Computed properties of Sn6SSe3Te2 (Pmm2)

This crystal was derived from Pb6SSe3Te2 (Pmm2; itself made from PbSe by substitution) by replacing Pb by Sn.

Method
Structure relaxed by r2SCAN in our DFT code. Relaxed separately: PBEsol (our DFT code), the machine-learned potential SevenNet-0 and SOGGA (VASP).

Computing times, on virtual CPUs of a shared AMD EPYC server
Method | k-points | One run
r2SCAN (our DFT code) | 5×4×2 | 1.7 min on 1 CPU
r2SCAN (VASP) | 5×4×2 | not given
PBEsol (our DFT code) | 5×4×2 | 53 s on 1 CPU
SOGGA (VASP) | 5×4×2 | not given
MS2 (VASP) | 5×4×2 | not given
HSE06 (our DFT code) | 4×3×2 | 1.9 min on 2 CPUs
SevenNet-0 | n/a | under 1 s on 1 CPU
One run is the wall time to compute the 12-atom cell from scratch, at fixed geometry with those k-points, plus any analysis of its bands, orbitals and charges, which differs between methods. Semilocal runs correct the energies, forces and stresses of HSE06 (our DFT code) for a coarse k-mesh, and a single run's time leaves them out.

The formation energy's elemental references include the S8 molecule. SOGGA is a GGA for solids, which keeps the gradient expansion to second order.

Structure
The crystal is orthorhombic, Pmm2 (No. 25), with a = 4.274 Å, b = 6.165 Å, c = 13.206 Å. Its sites are S 1b (0, 1/2, 0.3482); Se 1c (1/2, 0, 0.1740), 1b (0, 1/2, 0.6721), 1c (1/2, 0, 0.8459); Te 1b (0, 1/2, 0.0117), 1c (1/2, 0, 0.5075); Sn 1a (0, 0, 0.9902), 1d (1/2, 1/2, 0.1712), 1a (0, 0, 0.3175), 1d (1/2, 1/2, 0.4793), 1a (0, 0, 0.6680), 1d (1/2, 1/2, 0.8144).

Properties
Property | r2SCAN | PBEsol | SevenNet-0 | SOGGA
Formation energy (eV/atom) | −0.341 | −0.379 | −0.386 | −0.382
Volume per atom (Å³) | 29.00 | 27.37 | 29.45 | 26.85
Highest TO phonon at Γ (cm⁻¹) | n/a | 182 | 176 | n/a

It has no band gap in r2SCAN.

Stability
The polar vibrations of monochalcogenides of Ge, Sn or Pb are sensitive to the pseudopotential, the basis and, with a narrow gap or none, the k-mesh. Under one functional, two programs can differ on them by tens of cm⁻¹, and even on whether the cell is stable, so a difference between methods needn't come from the functional. At 0 K, PBEsol finds it unstable, with imaginary vibration at the zone centre (down to 84i cm⁻¹).